Crystal record: TaNb2Mo (Immm)

This crystal was modelled from HfNb2Mo (Immm) by replacing Hf by Ta.

Method
The DFT code relaxed the cell in r2SCAN, with the DFT code's soft PAW datasets, plane waves to 500 eV, Gaussian smearing of 0.1 eV. A copy was also relaxed with PBEsol.

Computing times, on virtual CPUs of a shared AMD EPYC server
Method | k-points | One run
r2SCAN | 13×13×13 | 1.7 min on 1 CPU
PBEsol | 13×13×13 | 59 s on 1 CPU
r2SCAN+SOC | 13×13×13 | 1.9 min on 2 CPUs
HSE06 | 11×11×11 | 49 s on 8 CPUs
HSE12s | 11×11×11 | 56 s on 8 CPUs
One run is the wall time to compute the 4-atom cell from scratch, at fixed geometry with those k-points, plus any analysis of its bands, orbitals and charges, which differs between methods.

The plasma energy is the unscreened one, from the bands' slopes on the Fermi surface, which was sampled on a fine grid of its own, and not on the k-mesh. It is not the plasmon's energy, which is shifted by transitions between bands. Among metals that have been measured, Drude fits to optical data mostly come within 10% of such values for simple and noble metals. They are up to about 40% lower for transition metals and their compounds, and lower still for strongly correlated ones. The mean over directions is a root mean square. Spin-orbit coupling can matter with Ta: in tests on metals with 5d elements, it lowered the plasma energy by 5% typically and 17% at most. The resistivity is only the part that phonons cause in a perfect, ordered crystal, by the Boltzmann equation with harmonic phonons and no thermal expansion. In tests, half of 74 compounds measured 1.1 to 2 times r2SCAN's value, or 1.2 to 2.1 times PBEsol's, in part from their defects. A quarter measured more, carbides often several times as much, and a few about a third less than was computed. Spin-orbit coupling is left out, and can matter with Ta: in tests with Ta, W, Re, Ir and Pt, leaving it out put the resistivity 4 to 36% low. The mean over directions is the inverse of the mean conductivity, and is near a polycrystal's value.

Structure
The crystal is orthorhombic (Immm). Its primitive cell in extended XYZ format, in Å:
4
Lattice="-3.2463 0 0 0 4.5651 0 1.6232 -2.2825 -4.6765" pbc="T T T"
Nb 0 2.283 -2.241
Nb -1.623 0 -2.436
Mo -1.623 2.283 0
Ta 0 0 0

Stability
At 0 K, r2SCAN finds no imaginary vibration in a supercell of 256 atoms.

Properties
Formation energy (eV/atom): r2SCAN gives −0.104, PBEsol gives −0.099
Volume per atom (Å³): r2SCAN gives 17.33, PBEsol gives 16.90
Resistivity from phonons at 300 K (mean over directions), in μΩ cm: r2SCAN gives 14.0, PBEsol gives 12.1
Drude plasma energy (mean over directions), in eV: r2SCAN gives 6.73, PBEsol gives 7.00

It has no band gap in r2SCAN. It has none in HSE06 or HSE12s either.